Relaxed structures from a DFT study of La on Al's site in Y3Al5O12 (Ia-3d)

They can include metastable forms and reference structures, such as a clean host or a free molecule. Learned potentials proposed many of the starting structures, and made any amorphous part.

A periodic cell (Al39LaO96Y24), relaxed in r2SCAN:
160
Lattice="0 0 -12.0104 0 12.0104 0 12.0104 0 0" pbc="T T T"
La 0.003 0.003 -12.006
Y 9.014 4.51 -12.001
Al 8.994 7.5 -12.009
Al 3.141 10.495 -11.984
Y 3.126 1.545 -11.919
O 0.654 7.733 -11.657
O 11.174 9.895 -11.662
O 5.419 1.806 -11.627
O 6.602 4.23 -11.635
O 7.733 0.353 -11.357
O 4.222 5.652 -11.413
O 10.231 6.408 -11.392
O 2.117 11.661 -11.173
O 9.592 2.591 -10.823
O 8.396 8.641 -10.795
O 3.671 9.322 -10.789
O 2.485 3.43 -10.728
Al 6.018 3.028 -10.493
Y 0.091 3.127 -10.465
Al 11.985 8.87 -10.495
Y 6.005 8.981 -10.502
O 0.383 5.419 -10.204
O 6.378 6.612 -10.22
O 5.603 11.392 -10.231
O 11.662 0.838 -9.894
O 8.644 4.784 -9.619
O 2.636 7.226 -9.608
O 9.421 10.823 -9.592
O 3.431 1.283 -9.526
O 7.226 2.402 -9.375
O 1.188 9.592 -9.42
O 4.827 3.651 -9.35
O 10.789 8.34 -9.323
Al 9.012 2.993 -9.014
Al 3.053 3.053 -8.958
Al 1.518 6.017 -8.982
Y 4.513 6.025 -8.996
Al 7.508 5.996 -9.009
Y 10.502 6.006 -8.98
Al 2.996 9.012 -9.017
Al 9.017 9.014 -9.012
Al 4.511 12.009 -8.994
Y 7.501 12.001 -9.014
Al 10.496 0.026 -8.869
Y 1.545 0.091 -8.884
O 1.283 2.485 -8.58
O 10.796 3.615 -8.641
O 4.794 8.405 -8.626
O 7.227 9.62 -8.643
O 2.661 4.827 -8.359
O 8.627 7.217 -8.404
O 3.369 10.796 -8.396
O 9.322 1.221 -8.34
O 5.652 0.597 -7.789
O 6.382 5.403 -7.787
O 0.375 6.602 -7.781
O 11.658 11.357 -7.733
Al -0.001 3.016 -7.5
Y 6.025 3.015 -7.498
Y 0.009 9.014 -7.501
Al 6.015 9.01 -7.507
O 3.652 2.66 -7.184
O 8.405 3.384 -7.217
O 2.391 8.644 -7.227
O 9.608 9.376 -7.226
O 1.806 0.383 -6.592
O 10.22 5.632 -6.611
O 4.224 6.382 -6.607
O 7.781 11.635 -6.602
O 11.392 1.78 -6.407
O 0.597 4.222 -6.359
O 6.608 7.787 -6.382
O 5.399 10.22 -6.378
Al 0 0 -6.005
Al 6.005 0 -6.005
Al 3.029 1.518 -5.993
Y 8.981 1.508 -6.005
Y 3.015 4.513 -5.986
Al 9.01 4.503 -5.996
Al 0 6.005 -6.005
Al 6.005 6.005 -6.005
Al 3.001 7.508 -6.014
Y 8.996 7.498 -6.025
Y 3.03 10.502 -6.005
Al 8.982 10.493 -6.017
O 11.414 7.789 -5.651
O 6.612 1.791 -5.632
O 5.403 4.224 -5.628
O 0.619 10.231 -5.603
O 4.23 0.376 -5.408
O 7.787 5.628 -5.403
O 1.79 6.378 -5.399
O 10.204 11.627 -5.419
O 2.402 2.635 -4.784
O 9.62 3.367 -4.784
O 3.606 8.627 -4.794
O 8.359 9.35 -4.826
Al 5.996 3.001 -4.503
Y 12.001 2.996 -4.509
Al 0.001 8.994 -4.511
Y 5.986 8.996 -4.512
O 0.353 0.654 -4.277
O 11.635 5.408 -4.23
O 5.629 6.607 -4.223
O 6.359 11.414 -4.221
O 9.35 7.184 -3.651
O 2.688 10.79 -3.67
O 8.642 1.215 -3.614
O 3.384 4.794 -3.606
O 4.783 2.391 -3.367
O 7.217 3.606 -3.384
O 1.215 8.396 -3.369
O 10.728 9.526 -3.429
Al 8.957 8.958 -3.053
Y 10.464 11.921 -3.129
Al 1.515 11.984 -3.14
Y 4.51 0.01 -2.996
Al 7.5 0.002 -3.016
Al 2.993 2.997 -2.999
Al 9.014 2.999 -2.993
Y 1.508 6.005 -3.03
Al 4.503 6.015 -3.001
Y 7.498 5.985 -3.015
Al 10.492 5.993 -3.028
Al 2.999 9.017 -2.996
O 1.221 3.671 -2.688
O 7.184 8.36 -2.66
O 10.823 2.418 -2.59
O 4.784 9.609 -2.635
O 8.581 10.728 -2.484
O 2.59 1.188 -2.418
O 9.375 4.785 -2.402
O 3.367 7.227 -2.391
O 0.348 11.174 -2.115
O 6.408 0.619 -1.78
O 5.632 5.399 -1.79
O 11.627 6.592 -1.806
Y 6.006 3.03 -1.508
Al 0.026 3.141 -1.515
Y 11.921 8.882 -1.546
Al 5.993 8.982 -1.518
O 9.526 8.581 -1.283
O 8.34 2.688 -1.221
O 3.615 3.369 -1.215
O 2.418 9.42 -1.187
O 9.895 0.349 -0.837
O 4.278 11.658 -0.654
O 1.779 5.603 -0.619
O 7.789 6.359 -0.597
O 11.356 4.278 -0.353
O 5.408 7.781 -0.375
O 6.591 10.204 -0.384
O 0.838 2.117 -0.349
Y 8.882 10.465 -0.09
Al 6.005 0 0
Al 8.87 1.515 -0.026
Al 3.017 4.511 -0.001
Al 0 6.005 0
Al 6.005 6.005 0
Y 2.997 7.501 -0.009

A periodic cell (Al39LaO96Y24, charge -2, atomic moments summing to 1.4 μB), relaxed in r2SCAN:
160
Lattice="0 0 -12.0104 0 12.0104 0 12.0104 0 0" pbc="T T T"
Y 9.029 4.507 -11.987
Al 8.988 7.495 -12.001
Al 3.17 10.471 -12.001
Y 3.04 1.532 -11.857
O 0.656 7.729 -11.657
O 5.417 1.801 -11.615
O 6.586 4.231 -11.627
O 11.177 9.897 -11.562
O 7.729 0.353 -11.355
O 4.225 5.662 -11.425
O 10.229 6.409 -11.381
O 2.113 11.562 -11.178
O 9.542 2.608 -10.805
O 8.405 8.64 -10.794
O 3.691 9.299 -10.795
O 2.5 3.479 -10.71
Y 0.153 3.04 -10.479
Al 6.008 3.023 -10.488
Al 12.001 8.84 -10.471
Y 6.03 8.993 -10.515
O 0.395 5.417 -10.209
O 6.381 6.614 -10.218
O 5.602 11.381 -10.229
O 11.562 0.833 -9.897
O 8.637 4.787 -9.608
O 2.644 7.215 -9.609
O 3.48 1.3 -9.511
O 9.403 10.805 -9.543
O 7.215 2.401 -9.367
O 1.205 9.543 -9.403
O 4.832 3.668 -9.342
O 10.795 8.319 -9.299
Y 1.532 0.154 -8.971
Al 9.012 2.989 -9.009
Al 3.06 3.06 -8.951
Al 1.523 6.008 -8.987
Y 4.512 6.031 -9.003
Al 7.508 6 -9.006
Y 10.515 5.981 -8.993
Al 3.001 9.012 -9.021
Al 9.021 9.009 -9.012
Al 4.515 12.001 -8.988
Y 7.503 11.986 -9.029
Al 10.47 0.01 -8.84
O 10.794 3.605 -8.64
O 4.797 8.4 -8.628
O 7.224 9.608 -8.637
O 1.3 2.5 -8.531
O 8.628 7.213 -8.399
O 3.37 10.794 -8.406
O 9.299 1.215 -8.319
O 2.669 4.831 -8.342
O 5.662 0.586 -7.786
O 6.381 5.408 -7.785
O 0.384 6.586 -7.78
O 11.657 11.355 -7.729
Y 6.03 3.007 -7.498
Al 12.001 3.022 -7.495
Y 0.023 9.029 -7.503
Al 6.011 9.005 -7.508
O 3.669 2.668 -7.179
O 8.399 3.382 -7.213
O 2.402 8.637 -7.224
O 9.609 9.367 -7.216
O 1.802 0.395 -6.593
O 10.218 5.629 -6.614
O 4.226 6.382 -6.602
O 7.779 11.626 -6.586
O 11.381 1.781 -6.409
O 6.602 7.785 -6.382
O 5.396 10.218 -6.381
O 0.586 4.224 -6.349
Al 0 0 -6.005
Al 6.005 0 -6.005
Al 3.023 1.523 -6.003
Y 8.993 1.496 -5.98
Y 3.008 4.512 -5.98
Al 9.005 4.502 -6
Al 0 6.005 -6.005
Al 6.005 6.005 -6.005
Al 3.005 7.508 -6.011
Y 9.003 7.498 -6.03
Y 3.017 10.514 -6.03
Al 8.987 10.488 -6.008
O 11.425 7.786 -5.662
O 6.614 1.792 -5.63
O 5.408 4.225 -5.629
O 0.629 10.229 -5.602
O 4.231 0.384 -5.424
O 7.785 5.628 -5.408
O 1.792 6.381 -5.396
O 10.209 11.615 -5.417
O 2.401 2.643 -4.795
O 9.608 3.373 -4.787
O 3.611 8.628 -4.797
O 8.341 9.342 -4.832
Al 6 3.005 -4.502
Y 11.987 2.981 -4.507
Al 0.01 8.988 -4.515
Y 5.98 9.003 -4.512
O 0.353 0.655 -4.281
O 11.626 5.424 -4.231
O 5.629 6.602 -4.226
O 6.348 11.425 -4.225
O 9.342 7.179 -3.669
O 2.712 10.795 -3.692
O 8.64 1.216 -3.605
O 3.382 4.797 -3.611
O 10.71 9.51 -3.48
O 4.786 2.403 -3.373
O 7.214 3.61 -3.383
O 1.216 8.405 -3.371
Al 1.54 12 -3.17
Al 8.95 8.95 -3.06
Y 4.507 0.024 -2.981
Al 7.495 0.009 -3.022
Al 2.989 3.001 -2.998
Al 9.009 2.998 -2.989
Y 1.495 6.03 -3.017
Al 4.502 6.01 -3.005
Y 7.498 5.979 -3.008
Al 10.488 6.002 -3.023
Al 2.998 9.021 -3.001
Y 10.479 11.857 -3.04
O 1.215 3.691 -2.712
O 7.178 8.341 -2.668
O 10.805 2.467 -2.608
O 4.795 9.609 -2.644
O 2.608 1.205 -2.468
O 8.53 10.71 -2.5
O 9.366 4.795 -2.402
O 3.373 7.224 -2.403
O 0.449 11.178 -2.113
O 6.409 0.629 -1.781
O 5.63 5.396 -1.793
O 11.615 6.593 -1.802
Y 5.98 3.017 -1.496
Al 0.01 3.17 -1.539
Al 6.002 8.987 -1.523
Y 11.857 8.97 -1.532
O 9.51 8.531 -1.3
O 8.319 2.712 -1.216
O 3.605 3.37 -1.216
O 2.468 9.402 -1.206
O 9.897 0.448 -0.832
O 4.282 11.657 -0.656
O 1.781 5.601 -0.629
O 7.785 6.349 -0.586
O 0.833 2.113 -0.448
O 11.354 4.281 -0.353
O 5.424 7.779 -0.384
O 6.593 10.208 -0.396
Y 8.971 10.478 -0.154
La 0 0 0
Al 6.005 0 0
Al 8.84 1.54 -0.01
Al 3.022 4.515 -0.01
Al 0 6.005 0
Al 6.005 6.005 0
Y 2.981 7.503 -0.024

A periodic cell (Al39LaO96Y24, charge -1, atomic moments summing to 0.7 μB), relaxed in r2SCAN:
160
Lattice="0 0 -12.0104 0 12.0104 0 12.0104 0 0" pbc="T T T"
Y 9.011 4.518 -12
Al 8.984 7.497 -12.002
Al 3.139 10.499 -11.985
Y 3.107 1.537 -11.935
O 5.41 1.804 -11.63
O 6.587 4.232 -11.631
O 0.658 7.726 -11.649
O 11.166 9.875 -11.559
O 7.726 0.36 -11.353
O 4.213 5.654 -11.415
O 10.226 6.407 -11.385
O 2.095 11.657 -11.186
O 9.577 2.611 -10.81
O 8.401 8.643 -10.795
O 3.666 9.325 -10.787
O 2.477 3.423 -10.735
Al 6.007 3.024 -10.496
Y 0.075 3.107 -10.473
Al 12.001 8.836 -10.463
Y 6.024 8.994 -10.518
O 0.38 5.41 -10.206
O 6.373 6.613 -10.221
O 5.6 11.387 -10.235
O 11.658 0.825 -9.916
O 8.638 4.787 -9.612
O 2.633 7.218 -9.607
O 9.42 10.817 -9.556
O 3.424 1.275 -9.534
O 7.218 2.403 -9.378
O 4.818 3.645 -9.353
O 1.2 9.577 -9.399
O 10.796 8.314 -9.294
Al 3.046 3.045 -8.965
Al 9.005 2.994 -9.009
Al 1.515 6.007 -8.986
Y 4.508 6.024 -9.003
Al 7.501 5.998 -9.011
Y 10.502 5.998 -8.978
Al 3.002 9.004 -9.016
Al 9.02 9.016 -9.018
Al 4.511 12.006 -8.999
Y 7.512 11.987 -9.029
Al 10.499 0.025 -8.872
Y 1.538 0.075 -8.904
O 1.276 2.476 -8.587
O 10.793 3.61 -8.638
O 4.794 8.4 -8.633
O 7.224 9.614 -8.643
O 2.658 4.817 -8.365
O 8.62 7.215 -8.403
O 3.372 10.792 -8.4
O 9.325 1.223 -8.345
O 5.655 0.595 -7.797
O 6.376 5.399 -7.792
O 0.38 6.587 -7.778
O 11.664 11.356 -7.735
Y 6.024 3.007 -7.502
Al 12.007 3.011 -7.5
Y 0.01 9.011 -7.492
Al 6.012 9.004 -7.513
O 3.646 2.657 -7.193
O 8.399 3.377 -7.216
O 2.398 8.638 -7.223
O 9.609 9.363 -7.221
O 1.804 0.38 -6.6
O 10.217 5.626 -6.613
O 4.218 6.376 -6.611
O 7.781 11.63 -6.601
O 11.387 1.775 -6.41
O 0.596 4.213 -6.356
O 6.598 7.78 -6.387
O 5.397 10.216 -6.385
Al 6.007 -0.001 -6.013
Al 3.025 1.514 -6.004
Y 8.995 1.492 -5.987
Y 3.007 4.508 -5.987
Al 9.004 4.497 -5.999
Al -0.001 5.997 -6.003
Al 6 6 -6.011
Al 3 7.501 -6.012
Y 8.995 7.495 -6.029
Y 3.032 10.502 -6.012
Al 8.983 10.486 -6.017
Al 12.004 12.005 -5.998
O 11.423 7.778 -5.657
O 6.614 1.789 -5.638
O 5.399 4.218 -5.635
O 0.626 10.225 -5.604
O 4.232 0.38 -5.424
O 7.78 5.623 -5.413
O 1.789 6.372 -5.397
O 10.207 11.611 -5.423
O 2.403 2.632 -4.792
O 9.614 3.368 -4.787
O 3.607 8.62 -4.796
O 8.337 9.339 -4.839
Al 5.998 2.999 -4.509
Y 11.988 2.981 -4.499
Al 0.009 8.984 -4.513
Y 5.981 8.995 -4.516
O 0.361 0.657 -4.284
O 11.631 5.409 -4.229
O 5.623 6.597 -4.231
O 6.353 11.423 -4.232
O 9.339 7.171 -3.673
O 2.716 10.796 -3.697
O 8.644 1.215 -3.609
O 3.377 4.794 -3.611
O 10.705 9.504 -3.481
O 4.787 2.398 -3.373
O 7.215 3.606 -3.391
O 1.215 8.401 -3.368
Al 1.547 12.001 -3.174
Al 8.944 8.944 -3.066
Y 10.474 11.847 -3.058
Y 4.518 0.01 -2.999
Al 7.498 0.008 -3.026
Al 2.994 3.001 -3.006
Al 9.016 2.993 -2.99
Y 1.492 6.023 -3.017
Al 4.497 6.011 -3.006
Y 7.495 5.98 -3.015
Al 10.486 5.994 -3.028
Al 2.993 9.02 -2.994
O 1.224 3.665 -2.685
O 7.17 8.337 -2.671
O 10.817 2.455 -2.591
O 4.789 9.609 -2.647
O 8.529 10.705 -2.506
O 2.611 1.2 -2.433
O 9.363 4.789 -2.401
O 3.368 7.223 -2.397
O 0.452 11.166 -2.135
O 6.407 0.626 -1.785
O 5.626 5.397 -1.794
O 11.611 6.587 -1.804
Y 5.998 3.032 -1.509
Al 0.025 3.139 -1.511
Al 5.994 8.983 -1.525
Y 11.848 8.952 -1.537
O 9.504 8.529 -1.306
O 8.314 2.716 -1.215
O 3.611 3.372 -1.218
O 2.456 9.419 -1.193
O 9.876 0.451 -0.844
O 4.276 11.663 -0.655
O 1.776 5.599 -0.623
O 7.778 6.353 -0.588
O 0.825 2.095 -0.353
O 5.409 7.781 -0.38
O 6.587 10.207 -0.4
O 11.355 4.275 -0.347
Y 8.953 10.473 -0.163
Al 8.837 1.547 -0.009
Al 3.012 4.51 -0.003
Al 5.997 6.007 -0.001
Al 12.005 6.012 -0.007
Y 2.982 7.512 -0.023
Al 6.012 12.003 -0.006
La 11.968 11.967 -0.043

A periodic cell (Al19LaO48Y12), relaxed in HSE06:
80
Lattice="6.0052 6.0052 -6.0052 6.0052 6.0052 6.0052 6.0052 -6.0052 -6.0052" pbc="T T T"
O 11.656 0.823 -9.904
Al 10.494 0.034 -8.869
O 13.257 2.443 -8.612
O 9.314 1.224 -8.335
Al 11.999 2.99 -7.517
O 8.427 3.42 -7.187
O 7.776 -0.405 -6.618
O 6.829 -3.898 -6.363
O 11.402 1.77 -6.412
O 12.595 4.198 -6.37
Y 14.898 4.47 -6.078
Al 8.996 -1.51 -6.02
Al 6.006 0 -6.007
Y 8.974 1.504 -6.017
Al 9.149 4.488 -5.974
O 6.66 1.731 -5.652
O 10.204 -0.363 -5.423
O 13.743 6.361 -5.354
O 8.114 5.649 -5.183
O 8.449 -2.604 -4.762
O 14.409 2.641 -4.791
O 9.684 3.308 -4.784
Y 6.077 -2.887 -4.472
Al 5.973 2.862 -4.489
Y 12.003 2.969 -4.502
O 12.366 0.654 -4.276
O 6.37 -0.583 -4.2
O 11.607 5.396 -4.238
O 8.647 1.217 -3.61
O 15.433 4.825 -3.585
O 9.407 7.251 -3.565
O 7.187 3.584 -3.422
O 13.228 8.402 -3.367
O 4.784 2.328 -3.309
Y 10.476 -0.07 -3.12
Al 3.004 -3.002 -3.005
Y 4.501 0.009 -2.97
Al 7.517 0.013 -2.992
Al 3.004 3.003 -3.004
Al 9.009 3.003 -3.005
Al 10.502 5.992 -3.017
Y 13.516 5.996 -3.039
Y 7.543 6.077 -2.888
O 13.235 3.678 -2.699
O 4.791 -2.397 -2.643
O 10.831 2.421 -2.587
O 8.612 -1.245 -2.444
O 2.586 1.181 -2.423
O 9.371 4.789 -2.398
O 6.411 0.61 -1.771
O 11.648 6.588 -1.809
O 5.652 5.352 -1.733
Y 6.016 3.038 -1.507
Al 12.045 3.142 -1.52
Y 11.942 8.892 -1.538
O 8.335 2.698 -1.225
O 3.61 3.364 -1.218
O 9.57 8.611 -1.247
O 9.905 0.356 -0.824
O 4.276 -0.355 -0.656
O 7.814 6.369 -0.585
O 11.358 4.274 -0.357
La 0.004 0.002 -0.001
Al 6.006 0 -0.002
Al 8.87 1.518 -0.035
Y 9.044 4.502 0.008
Al 6.007 6.005 -0.001
Al 9.022 7.516 0.011
Y 3.118 1.534 0.07
O 5.422 1.808 0.361
O 6.616 4.236 0.403
O 11.189 9.902 0.354
O 10.242 6.41 0.609
O 9.591 2.586 1.179
Al 6.02 3.015 1.508
O 8.703 4.782 2.326
O 4.761 3.564 2.603
Al 7.524 5.972 2.861
Al 3.004 3.003 3.001
O 6.362 5.183 3.896

A periodic cell (Al19LaO48Y12, charge -1, net moment 1 μB), relaxed in HSE06:
80
Lattice="6.0052 6.0052 -6.0052 6.0052 6.0052 6.0052 6.0052 -6.0052 -6.0052" pbc="T T T"
O 11.652 0.799 -9.937
Al 10.499 0.031 -8.877
O 13.246 2.414 -8.631
O 9.325 1.225 -8.342
Al 12.008 2.988 -7.524
O 8.465 3.412 -7.192
O 7.781 -0.409 -6.622
O 6.811 -3.927 -6.375
O 11.406 1.769 -6.418
O 12.596 4.195 -6.384
Y 14.977 4.477 -6.156
Al 8.999 -1.514 -6.019
Al 12.005 -0.001 -6
Y 8.981 1.5 -6.008
Al 9.149 4.487 -5.978
Al 12.027 5.993 -6.01
O 6.676 1.725 -5.65
O 10.207 -0.375 -5.431
O 13.742 6.364 -5.345
O 8.089 5.64 -5.21
O 8.426 -2.621 -4.781
O 14.423 2.643 -4.795
O 9.684 3.314 -4.784
Y 6.066 -2.912 -4.484
Al 6.005 2.825 -4.459
Y 12.018 2.969 -4.51
O 12.376 0.664 -4.285
O 6.368 -0.581 -4.211
O 11.608 5.394 -4.241
O 8.655 1.215 -3.605
O 15.43 4.822 -3.556
O 9.396 7.234 -3.596
O 7.207 3.573 -3.404
O 13.231 8.411 -3.366
O 4.804 2.308 -3.282
Y 10.488 -0.145 -3.05
Al 3 -2.996 -2.996
Y 4.521 0.005 -2.968
Al 7.52 0.014 -3.007
Al 3.017 3.013 -3.016
Al 9.025 2.994 -3
Al 10.503 5.996 -3.022
Y 13.518 6.006 -3.04
Y 7.537 6.059 -2.916
O 13.242 3.673 -2.696
O 4.801 -2.399 -2.649
O 10.835 2.453 -2.597
O 8.568 -1.271 -2.47
O 2.611 1.195 -2.437
O 9.372 4.794 -2.402
O 6.426 0.606 -1.773
O 11.643 6.584 -1.814
O 5.658 5.353 -1.737
Y 6.017 3.041 -1.496
Al 12.049 3.138 -1.522
Y 11.871 8.965 -1.533
O 9.551 8.561 -1.275
O 8.32 2.726 -1.212
O 3.613 3.36 -1.215
O 9.88 0.466 -0.838
O 4.279 -0.355 -0.656
O 7.811 6.36 -0.587
O 11.365 4.272 -0.358
Y 3.101 1.524 0.05
Al 8.837 1.55 -0.011
Y 9.054 4.514 0.001
Al 12.017 6.015 -0.016
Al 9.015 7.513 0.01
O 5.431 1.798 0.351
O 6.618 4.236 0.409
O 11.185 9.874 0.462
O 10.248 6.418 0.603
O 9.585 2.605 1.191
Al 6.026 3.003 1.504
O 8.739 4.797 2.304
O 4.741 3.538 2.551
Al 7.562 5.998 2.82
Al 2.994 2.987 2.982
O 6.477 5.173 3.864
La 5.964 5.957 5.953

A periodic cell (Al19LaO48Y12, charge -2), relaxed in HSE06:
80
Lattice="6.0052 6.0052 -6.0052 6.0052 6.0052 6.0052 6.0052 -6.0052 -6.0052" pbc="T T T"
O 11.544 0.81 -9.907
Al 10.463 0.007 -8.838
O 13.267 2.438 -8.574
O 9.293 1.212 -8.321
Al 12 3.001 -7.517
O 8.47 3.397 -7.204
O 7.776 -0.415 -6.617
O 6.817 -3.899 -6.476
O 11.403 1.769 -6.424
O 12.585 4.206 -6.373
Y 14.993 4.484 -6.138
Al 9.007 -1.51 -6.019
Al 6.007 0.001 -6.007
Y 8.973 1.49 -6.003
Al 9.181 4.458 -6
O 6.666 1.729 -5.651
O 10.212 -0.365 -5.434
O 13.741 6.361 -5.347
O 8.112 5.537 -5.196
O 8.444 -2.568 -4.753
O 14.42 2.648 -4.798
O 9.698 3.288 -4.795
Y 6.135 -2.982 -4.484
Al 6 2.831 -4.458
Y 12.015 2.965 -4.521
O 12.368 0.659 -4.279
O 6.372 -0.572 -4.207
O 11.596 5.397 -4.238
O 8.654 1.21 -3.601
O 9.444 7.26 -3.569
O 15.409 4.807 -3.543
O 7.204 3.543 -3.398
O 13.221 8.413 -3.359
O 4.796 2.313 -3.289
Al 3.004 -3.002 -3.004
Y 10.489 -0.129 -3.025
Y 4.519 -0.004 -2.966
Al 7.517 0.012 -3.003
Al 3.004 3.003 -3.004
Al 9.009 3.003 -3.004
Al 10.502 5.994 -3.006
Y 13.502 6.01 -3.042
Y 7.527 6.134 -2.985
O 13.222 3.692 -2.721
O 4.798 -2.407 -2.649
O 10.815 2.464 -2.612
O 2.61 1.198 -2.466
O 8.575 -1.254 -2.439
O 9.365 4.797 -2.408
O 6.423 0.609 -1.77
O 11.647 6.578 -1.801
O 5.65 5.346 -1.73
Al 12.018 3.175 -1.55
Y 6.003 3.04 -1.491
Y 11.883 8.989 -1.523
O 9.574 8.572 -1.257
O 8.32 2.718 -1.213
O 3.598 3.358 -1.211
O 9.907 0.469 -0.813
O 4.278 -0.355 -0.661
O 7.807 6.37 -0.575
O 11.352 4.277 -0.358
La 0.001 -0.001 -0.001
Al 6.007 0 -0.002
Al 8.838 1.549 -0.009
Y 9.046 4.515 -0.006
Al 6.007 6.005 -0.002
Al 9.011 7.516 0.011
Y 3.025 1.521 0.128
O 5.435 1.8 0.364
O 6.615 4.236 0.414
O 11.201 9.905 0.467
O 10.242 6.421 0.608
O 9.549 2.609 1.196
Al 6.019 3.005 1.509
O 8.726 4.795 2.312
O 4.752 3.567 2.566
Al 7.555 5.998 2.829
Al 3.004 3.003 3.001
O 6.474 5.196 3.898

A periodic cell (Al19LaO48Y12, charge +1, net moment 1 μB), relaxed in HSE06:
80
Lattice="6.0052 6.0052 -6.0052 6.0052 6.0052 6.0052 6.0052 -6.0052 -6.0052" pbc="T T T"
O 11.657 0.749 -10.013
Al 9.008 2.999 -8.999
Al 14.927 3.026 -8.955
Al 10.498 0.025 -8.916
O 13.212 2.436 -8.63
O 9.332 1.223 -8.345
Al 11.988 3.011 -7.505
O 8.397 3.457 -7.166
O 7.774 -0.408 -6.61
O 11.394 1.79 -6.407
O 12.619 4.208 -6.37
O 6.841 -3.893 -6.336
Al 9.008 -1.499 -6.02
Al 6.003 -0.032 -5.985
Al 12 0.024 -6.024
Y 8.973 1.512 -6.033
Al 9.18 4.495 -5.952
Y 14.938 4.492 -6.032
O 6.647 1.712 -5.633
O 10.202 -0.337 -5.428
O 13.769 6.375 -5.358
O 8.164 5.668 -5.139
O 14.409 2.636 -4.778
O 9.69 3.299 -4.774
O 8.526 -2.585 -4.725
Y 5.998 -2.927 -4.479
Al 5.961 2.856 -4.473
Y 12.014 2.987 -4.508
O 12.341 0.669 -4.281
O 6.347 -0.62 -4.19
O 11.617 5.405 -4.238
O 8.588 1.238 -3.618
O 15.419 4.81 -3.591
O 9.455 7.316 -3.527
O 7.172 3.595 -3.416
O 4.759 2.314 -3.3
O 13.237 8.38 -3.333
Y 10.41 0.079 -3.133
Y 4.478 0 -2.954
Al 7.483 0.004 -2.992
Al 8.984 3.022 -3.008
Al 14.996 2.991 -2.994
Al 10.505 5.995 -3.018
Y 13.523 5.98 -3.031
Y 7.532 6.075 -2.898
O 13.23 3.668 -2.691
O 4.766 -2.393 -2.62
O 10.828 2.401 -2.586
O 8.627 -1.215 -2.431
O 2.512 1.117 -2.4
O 9.363 4.799 -2.414
O 6.396 0.621 -1.772
O 5.648 5.373 -1.751
O 11.647 6.559 -1.793
Y 6.012 3.04 -1.51
Al 12.047 3.129 -1.512
Y 11.921 8.783 -1.49
O 8.348 2.692 -1.227
O 3.602 3.353 -1.215
O 9.566 8.637 -1.243
O 9.981 0.367 -0.794
O 4.293 -0.343 -0.641
O 7.807 6.387 -0.596
O 11.344 4.257 -0.36
La 0.124 -0.047 -0.107
Al 6.032 0.005 -0.004
Al 8.912 1.522 -0.035
Y 9.045 4.513 -0.016
Al 9.013 7.522 0.013
Y 3.163 1.555 0.115
O 5.454 1.827 0.38
O 6.643 4.258 0.385
O 11.216 9.912 0.356
O 10.235 6.412 0.604
O 9.604 2.597 1.188
Al 6.127 3.016 1.484
O 8.693 4.756 2.305
O 4.831 3.64 2.569
Al 7.498 5.925 2.788
O 6.246 5.004 3.735

A periodic cell (Al19LaO48Y12, charge +2), relaxed in HSE06:
80
Lattice="6.0052 6.0052 -6.0052 6.0052 6.0052 6.0052 6.0052 -6.0052 -6.0052" pbc="T T T"
O 11.154 0.725 -10.376
Al 14.976 3.006 -8.973
Al 10.359 -0.021 -8.902
O 13.168 2.367 -8.712
O 9.278 1.24 -8.366
Al 12.007 3.007 -7.528
O 8.399 3.504 -7.161
O 7.743 -0.396 -6.648
O 11.375 1.787 -6.463
O 12.638 4.184 -6.367
O 6.836 -3.871 -6.277
Al 8.946 -1.516 -6.063
Al 12.022 0.047 -6.145
Y 8.944 1.523 -6.058
Y 14.986 4.436 -5.895
Al 9.233 4.48 -5.932
O 6.641 1.741 -5.675
O 10.208 -0.366 -5.591
O 13.767 6.331 -5.379
O 8.164 5.629 -5.126
O 14.407 2.601 -4.776
O 9.72 3.269 -4.759
O 8.439 -2.51 -4.705
Y 6.024 -2.789 -4.491
Al 5.986 2.883 -4.501
Y 12.002 2.955 -4.52
O 12.363 0.681 -4.415
O 6.38 -0.57 -4.178
O 11.604 5.391 -4.243
O 8.668 1.164 -3.661
O 15.33 4.746 -3.539
O 9.388 7.237 -3.523
Y 10.479 -0.186 -3.421
O 7.229 3.522 -3.384
O 13.225 8.429 -3.376
O 4.769 2.347 -3.326
Al 2.98 -2.905 -2.961
Y 4.491 0.033 -2.957
Al 9.05 2.896 -2.972
Al 10.5 5.968 -3.017
Y 13.452 5.973 -3.004
Al 7.536 0.013 -2.949
Y 7.606 5.938 -2.942
O 13.184 3.643 -2.687
O 4.78 -2.34 -2.6
O 10.845 2.234 -2.512
O 2.493 1.164 -2.386
O 9.393 4.726 -2.409
O 8.729 -1.128 -2.269
O 5.675 5.447 -1.918
O 6.402 0.631 -1.772
O 11.616 6.592 -1.81
Y 11.875 8.844 -1.569
Y 6.026 2.974 -1.52
Al 12.026 3.097 -1.497
O 8.444 2.563 -1.163
O 3.607 3.325 -1.196
O 9.545 8.646 -1.226
O 7.824 6.37 -0.672
O 4.29 -0.322 -0.628
O 11.346 4.284 -0.383
Al 6.037 -0.018 -0.018
Y 9.056 4.538 -0.02
Al 11.998 6.019 0.004
Al 9.006 7.505 -0.011
Y 3.218 1.578 0.193
Al 8.844 1.626 0.261
O 6.592 4.255 0.317
O 11.29 9.995 0.328
O 5.474 1.803 0.373
O 10.281 0.497 0.497
O 10.237 6.42 0.595
O 9.57 2.793 1.291
Al 6.035 3.052 1.488
O 8.712 4.85 2.299
O 4.709 3.512 2.543
Al 7.512 6.014 2.71
Al 8.962 8.958 3.047
O 6.308 5.112 3.626
La 6.358 5.939 5.633
